Crystal record: Cr2Ru3Rh3Cd4 (Pmmm)

Cr2Ru3Rh3Cd4 was built from CrRh3Zn2 (P4/mmm) by making a 1 + 1 superlattice of Rh and Ru (100) planes, then replacing Zn by Cd.

Method
We optimised the atoms and lattice with plane-wave PBEsol in VASP, keeping the symmetry. For comparison we relaxed it with the machine-learned potential MACE-MPA-0.

Computing times, on virtual CPUs of a shared Intel Xeon server
Method | k-points | One run
PBEsol (VASP) | 10×5×3 | not given
r2SCAN (VASP) | 10×5×3 | not given
MACE-MPA-0 | n/a | under 1 s on 1 CPU
PBEsol+DMFT (w2dynamics) | 12×6×4 | 14 min on 16 CPUs
One run is the wall time to compute the 12-atom cell from scratch, at fixed geometry with those k-points, plus any analysis of its bands, orbitals and charges, which differs between methods. DMFT's k-points and times are for primitive cells, which can have fewer atoms, and one run covers its bands and all the iterations of its loop.

The cell's proportions changed by 31% as it relaxed. In a related crystal, the spin moment per atom still moved on a denser k-mesh. The density of states is a broadened average over interpolated bands, and can be 20% or more from the value at the Fermi level itself. The spins were started parallel, and another order may lie lower.

Structure
The crystal is orthorhombic (Pmmm). Its primitive cell in extended XYZ format, in Å:
12
Lattice="-2.8007 0 0 0 0 -5.609 0 -11.3521 0" pbc="T T T"
Cr 0 0 -5.534
Cr 0 0 -2.88
Cd 0 -3.652 -0.01
Cd 0 -3.652 -2.794
Cd 0 -7.7 -0.01
Cd 0 -7.7 -2.794
Ru -1.4 -5.676 -4.207
Ru -1.4 -1.553 -4.207
Ru -1.4 -9.799 -4.207
Rh -1.4 -5.676 -1.402
Rh -1.4 -1.549 -1.402
Rh -1.4 -9.803 -1.402

Properties
Formation energy (eV/atom): PBEsol gives 0.146, MACE-MPA-0 gives 0.113
Spin moment per atom (μB): PBEsol gives 0.08
Volume per atom (Å³): PBEsol gives 14.86, MACE-MPA-0 gives 15.73
Bulk modulus (GPa): MACE-MPA-0 gives 145
Density of states within 0.4 eV of E_F (states/eV per atom): PBEsol gives 1.10

It has no band gap in PBEsol, and the states at the Fermi level are mainly Ru d, Rh d and Cr d. Dynamical mean-field theory (PBEsol+DMFT in w2dynamics; U = 4.5 eV and J = 0.7 eV on Cr d; U = 4.5 eV and J = 0.67 eV on Rh d; U = 4.7 eV and J = 0.62 eV on Ru d) describes the paramagnet at 600 K. Such results depend on U and J. The paramagnet is a Fermi liquid. It has a mass enhancement of 1.4 and no large unscreened d moment.

Stability
At 0 K, MACE-MPA-0 finds it unstable, with imaginary vibration at the zone centre (down to 54i cm⁻¹). In PBEsol it is unstable against its elements.